Relaxed structures: Ca3BAsO3

One point defect at a time was put into Ca3BAsO3: As vacancy; Ca vacancy (6-fold site). The perfect cell has 48 atoms. Its lattice was held, and the atoms relaxed.

A neutral Ca vacancy (6-fold site) in Ca3BAsO3 (P63/mmc), 48-atom cell, spin-polarized, relaxed in PBE:
{"group": "P-62m", "cell": {"a": 8.858, "c": 12.179}, "sites": [["As", "2e", 0, 0, 0.2409], ["As", "4h", "1/3", "2/3", 0.247], ["B", "3f", 0, 0.3324, 0], ["B", "3g", 0, 0.6565, 0.5], ["Ca", "1a", 0, 0, 0], ["Ca", "2c", "1/3", "2/3", 0], ["Ca", "2d", "1/3", "2/3", 0.5], ["Ca", "6i", 0, 0.3119, 0.3649], ["Ca", "6i", 0, 0.6625, 0.1444], ["O", "3f", 0, 0.4881, 0], ["O", "3g", 0, 0.5005, 0.5], ["O", "6j", 0.1558, 0.333, 0], ["O", "6k", 0.1576, 0.808, 0.5]]}
